Computed properties of ZrTi3S4Se4 (Cm)

ZrTi3S4Se4 was built from ZrSSe (Cmc21) by replacing 75% of the Zr by Ti in an ordered pattern.

Method
Our DFT code relaxed the cell in r2SCAN+D3(BJ), with our DFT code's soft PAW datasets, plane waves to 500 eV, Gaussian smearing of 0.1 eV. That geometry also served for the hybrid HSE06+D3(BJ) (our DFT code) and the hybrid HISS (our DFT code). A copy was also relaxed with rVV10 (our DFT code).

Computing times, on virtual CPUs of a shared AMD EPYC server
Method | k-points | One run
r2SCAN+D3(BJ) (our DFT code) | 8×8×8 | 1.9 min on 4 CPUs
r2SCAN+D3(BJ) (VASP) | 8×8×8 | not given
rVV10 (our DFT code) | 8×8×8 | 2.3 min on 2 CPUs
r2SCAN+D3(BJ)-ATM (our DFT code) | 8×8×8 | 2 min on 2 CPUs
HSE06+D3(BJ) (our DFT code) | 5×5×5 | 70 s on 6 CPUs
HISS (our DFT code) | 5×5×5 | 73 s on 6 CPUs
One run is the wall time to compute the 12-atom cell from scratch, at fixed geometry with those k-points, plus any analysis of its bands, orbitals and charges, which differs between methods.

The formation energy's elemental references include the S8 molecule. HISS is a doubly range-separated hybrid on PBE, with exact exchange only at middle range. The density of states is a broadened average over interpolated bands, and can be 20% or more from the value at the Fermi level itself.

Structure
The crystal is monoclinic (Cm). Its primitive cell in fractional coordinates:
a, b, c = 3.544, 6.131, 12.491 Å; α, β, γ = 104.13°, 98.15°, 90°
S 0.8093 0.6576 0.1185
S 0.3064 0.1235 0.1128
S 0.0548 0.2214 0.6096
S 0.5547 0.7213 0.6095
Se 0.6815 0.1714 0.8631
Se 0.1826 0.6918 0.8652
Se 0.4355 0.9361 0.371
Se 0.9353 0.4354 0.3706
Ti 0.0007 0.8345 0.5013
Ti 0.5008 0.3347 0.5016
Ti 0.7489 0.9161 0.9978
Zr 0.2513 0.4178 0.0025

Properties
Property | Method and value
Band gap (eV) | r2SCAN+D3(BJ) gives 0.05, HSE06+D3(BJ) gives 0.41, rVV10 gives 0.00, HISS gives 0.73
Formation energy (eV/atom) | r2SCAN+D3(BJ) gives −1.496, rVV10 gives −1.308
Volume per atom (Å³) | r2SCAN+D3(BJ) gives 21.70, rVV10 gives 22.25
Density of states within 0.4 eV of E_F (states/eV per atom) | rVV10 gives 0.34

The tight-binding model GFN1-xTB has no result, as it relaxes the crystal to another structure.

Stability
At 0 K, rVV10 finds it unstable, with imaginary vibration at the zone centre (down to 76i cm⁻¹).